Relaxed structures: BaMg2Au2

One point defect at a time was put into BaMg2Au2: Mg vacancy; Au vacancy; Au interstitial. The perfect cell has 25 atoms. Its lattice was held, and the atoms relaxed.

A neutral Mg vacancy in BaMg2Au2 (I4/mmm), 25-atom cell, relaxed in r2SCAN:
{"group": "I-4", "cell": {"a": 9.993, "c": 12.66}, "sites": [["Au", "4e", 0, 0, 0.3801], ["Au", "8g", 0.1026, 0.7019, 0.8771], ["Au", "8g", 0.1043, 0.711, 0.1121], ["Ba", "2a", 0, 0, 0], ["Ba", "8g", 0.097, 0.6975, 0.4986], ["Mg", "2d", 0, 0.5, 0.75], ["Mg", "8g", 0.0969, 0.2111, 0.2514], ["Mg", "8g", 0.0973, 0.1983, 0.7492]]}

A neutral Mg vacancy in BaMg2Au2 (I4/mmm), 25-atom cell, relaxed in PBEsol:
{"group": "I-4", "cell": {"a": 9.915, "c": 12.461}, "sites": [["Au", "4e", 0, 0, 0.3836], ["Au", "8g", 0.1033, 0.7018, 0.8798], ["Au", "8g", 0.1042, 0.7107, 0.1095], ["Ba", "2a", 0, 0, 0], ["Ba", "8g", 0.0972, 0.697, 0.4989], ["Mg", "2d", 0, 0.5, 0.75], ["Mg", "8g", 0.0964, 0.2128, 0.2515], ["Mg", "8g", 0.0966, 0.198, 0.7495]]}

A neutral Au vacancy in BaMg2Au2 (I4/mmm), 25-atom cell, relaxed in r2SCAN:
{"group": "I4", "cell": {"a": 9.993, "c": 12.66}, "sites": [["Au", "2a", 0, 0, 0.4321], ["Au", "8c", 0.0997, 0.6991, 0.9186], ["Au", "8c", 0.1042, 0.6964, 0.6803], ["Ba", "2a", 0, 0, 0.7988], ["Ba", "8c", 0.0978, 0.702, 0.3004], ["Mg", "4b", 0, 0.5, 0.0495], ["Mg", "8c", 0.1003, 0.2011, 0.0446], ["Mg", "8c", 0.1012, 0.2035, 0.5527]]}

A neutral Au vacancy in BaMg2Au2 (I4/mmm), 25-atom cell, relaxed in PBEsol:
{"group": "I4", "cell": {"a": 9.915, "c": 12.461}, "sites": [["Au", "2a", 0, 0, 0.4266], ["Au", "8c", 0.0996, 0.6994, 0.9156], ["Au", "8c", 0.1034, 0.6968, 0.6836], ["Ba", "2a", 0, 0, 0.799], ["Ba", "8c", 0.098, 0.7022, 0.3005], ["Mg", "4b", 0, 0.5, 0.0495], ["Mg", "8c", 0.1002, 0.2006, 0.0457], ["Mg", "8c", 0.1011, 0.2033, 0.5525]]}

A neutral Au interstitial in BaMg2Au2 (I4/mmm), 25-atom cell, relaxed in r2SCAN:
{"group": "I4", "cell": {"a": 9.993, "c": 12.66}, "sites": [["Au", "2a", 0, 0, 0.1959], ["Au", "2a", 0, 0, 0.4253], ["Au", "2a", 0, 0, 0.9693], ["Au", "8c", 0.0961, 0.6965, 0.7196], ["Au", "8c", 0.0963, 0.7088, 0.4807], ["Ba", "2a", 0, 0, 0.6517], ["Ba", "8c", 0.0983, 0.6968, 0.0959], ["Mg", "4b", 0, 0.5, 0.3524], ["Mg", "8c", 0.1033, 0.2101, 0.3402], ["Mg", "8c", 0.1042, 0.2091, 0.8549]]}

A neutral Au interstitial in BaMg2Au2 (I4/mmm), 25-atom cell, relaxed in PBEsol:
{"group": "I4", "cell": {"a": 9.915, "c": 12.461}, "sites": [["Au", "2a", 0, 0, 0.1958], ["Au", "2a", 0, 0, 0.4304], ["Au", "2a", 0, 0, 0.9706], ["Au", "8c", 0.0945, 0.7137, 0.4838], ["Au", "8c", 0.0946, 0.696, 0.7162], ["Ba", "2a", 0, 0, 0.6577], ["Ba", "8c", 0.0985, 0.6969, 0.0947], ["Mg", "4b", 0, 0.5, 0.3537], ["Mg", "8c", 0.1017, 0.209, 0.3371], ["Mg", "8c", 0.106, 0.2106, 0.8557]]}
